Relaxed structures: SnSb2Te4

A uniaxial stress strained SnSb2Te4 along [11-20]. Positive strain is tensile. The atoms and the rest of the lattice relaxed, so that the only stress is the imposed one.

SnSb2Te4 (R-3m), -1.2% uniaxial strain along [11-20], relaxed in rev-vdW-DF2 (VASP):
{"group": "C2/m", "cell": {"a": 7.583, "b": 4.314, "c": 14.119, "beta": 99.89}, "sites": [["Sb", "4i", 0.0733, 0.5, 0.7204], ["Sn", "2a", 0, 0, 0], ["Te", "4i", 0.1335, 0, 0.401], ["Te", "4i", 0.2123, 0.5, 0.137]]}

SnSb2Te4 (R-3m), -2.4% uniaxial strain along [11-20], relaxed in rev-vdW-DF2 (VASP):
{"group": "C2/m", "cell": {"a": 7.605, "b": 4.262, "c": 14.174, "beta": 99.44}, "sites": [["Sb", "4i", 0.0731, 0.5, 0.7207], ["Sn", "2a", 0, 0, 0], ["Te", "4i", 0.1332, 0, 0.4007], ["Te", "4i", 0.2122, 0.5, 0.1369]]}

SnSb2Te4 (R-3m), -3.6% uniaxial strain along [11-20], relaxed in rev-vdW-DF2 (VASP):
{"group": "C2/m", "cell": {"a": 7.628, "b": 4.209, "c": 14.221, "beta": 99.01}, "sites": [["Sb", "4i", 0.0727, 0.5, 0.7209], ["Sn", "2a", 0, 0, 0], ["Te", "4i", 0.1331, 0, 0.4005], ["Te", "4i", 0.2122, 0.5, 0.1368]]}

SnSb2Te4 (R-3m), -3.6% uniaxial strain along [11-20], other dimensions held, relaxed in rev-vdW-DF2 (VASP):
{"group": "C2/m", "cell": {"a": 7.563, "b": 4.209, "c": 14.067, "beta": 100.32}, "sites": [["Sb", "4i", 0.0677, 0.5, 0.7191], ["Sn", "2a", 0, 0, 0], ["Te", "4i", 0.1414, 0, 0.4042], ["Te", "4i", 0.2145, 0.5, 0.1377]]}
